Hexagonal TaSn3Se6Te2 from first principles

This crystal was derived from TaMo3Se6Te2 (P-6m2; itself made from MoSe2 by substitution) by replacing Mo by Sn.

We optimised the atoms and lattice with plane-wave rev-vdW-DF2 in VASP, keeping the symmetry. We then ran the hybrid HSE06+D3(BJ) (VASP) and r2SCAN+D3(BJ) (GPAW) on the result.

Computing times, on virtual CPUs of a shared Intel Xeon server
Method | k-points | One run
rev-vdW-DF2 (VASP) | 11×11×1 | not given
r2SCAN+D3(BJ) (GPAW) | 11×11×1 | 2.4 min on 8 CPUs
OFR2 (VASP) | 11×11×1 | not given
HSE06+D3(BJ) (VASP) | 10×10×1 | not given
One run is the wall time to compute the 12-atom cell from scratch, at fixed geometry with those k-points, plus any analysis of its bands, orbitals and charges, which differs between methods. HSE06+D3(BJ) (VASP) takes its exact exchange from every second k-point along each axis.

The cell's proportions changed by 26% as it relaxed. A machine-learned potential finds that this structure, once disturbed, distorts and gains at least 145 meV per atom. HSE06+D3(BJ) tends to make a metal's bands too wide and its moments too large, so a GGA is often nearer to measurement. The density of states is a broadened average over interpolated bands, and can be 20% or more from the value at the Fermi level itself.

data_TaSn3Se6Te2
_symmetry_space_group_name_H-M 'P-6m2'
_symmetry_Int_Tables_number 187
_cell_length_a 3.812
_cell_length_b 3.812
_cell_length_c 24.206
_cell_angle_alpha 90
_cell_angle_beta 90
_cell_angle_gamma 120
loop_
_atom_site_label
_atom_site_fract_x
_atom_site_fract_y
_atom_site_fract_z
Se1 0.6667 0.3333 0.3323
Se2 0.6667 0.3333 0.1872
Se3 0 0 0.4275
Sn1 0 0 0.259
Sn2 0.6667 0.3333 0.5
Te1 0 0 0.0729
Ta1 0.6667 0.3333 0

Property | Method and value
Formation energy (eV/atom) | rev-vdW-DF2 gives −0.181
Volume per atom (Å³) | rev-vdW-DF2 gives 25.38
Density of states within 0.4 eV of E_F (states/eV per atom) | rev-vdW-DF2 gives 0.52, HSE06+D3(BJ) gives 0.37, r2SCAN+D3(BJ) gives 0.46

It has no band gap in rev-vdW-DF2, and the states at the Fermi level are mainly Se p and Ta d. It has none in HSE06+D3(BJ) either.